Crystal record: Pd6AuIn2 (C2/m)

The starting structure is a calculated one from the Alexandria database (agm005747858).

Method
We optimised the atoms and lattice with plane-wave PBEsol in VASP, keeping the symmetry. For comparison we relaxed it with the machine-learned potential PET-OMat-S and r2SCAN (VASP).

Computing times, on virtual CPUs of a shared Intel Xeon server
Method | k-points | One run
PBEsol (VASP) | 8×8×4 | 1.8 min on 4 CPUs
MS-B86bl (VASP) | 8×8×4 | 3.8 min on 8 CPUs
r2SCAN (VASP) | 8×8×4 | 2.9 min on 16 CPUs
PET-OMat-S | n/a | under 1 s on 1 CPU
One run is the wall time to compute the 9-atom cell from scratch, at fixed geometry with those k-points, plus any analysis of its bands, orbitals and charges, which differs between methods.

A machine-learned potential finds that this structure, once disturbed, distorts and gains at least 27 meV per atom. The density of states is a broadened average over interpolated bands, and can be 20% or more from the value at the Fermi level itself.

Properties
Method | Formation energy (eV/atom) | Volume per atom (Å³) | Density of states at E_F (states/eV per atom)
PBEsol | −0.374 | 15.88 | 0.43
PET-OMat-S | −0.380 | 16.72 | n/a
r2SCAN | n/a | 16.32 | 0.40

It has no band gap in PBEsol, and the states at the Fermi level are mainly Pd d.

Stability
At 0 K, PET-OMat-S finds almost no stiffness against one strain.

Structure
{"space_group": "C2/m (No. 12)", "abc_angstrom": [7.528, 4.626, 8.249], "angles": [90, 95.54, 90], "sites": [["Pd", "4i", 0.0039, 0, 0.3345], ["Pd", "4i", 0.3304, 0, 0.5521], ["Pd", "4i", 0.6691, 0, 0.1107], ["In", "4i", 0.3384, 0, 0.2288], ["Au", "2a", 0, 0, 0]]}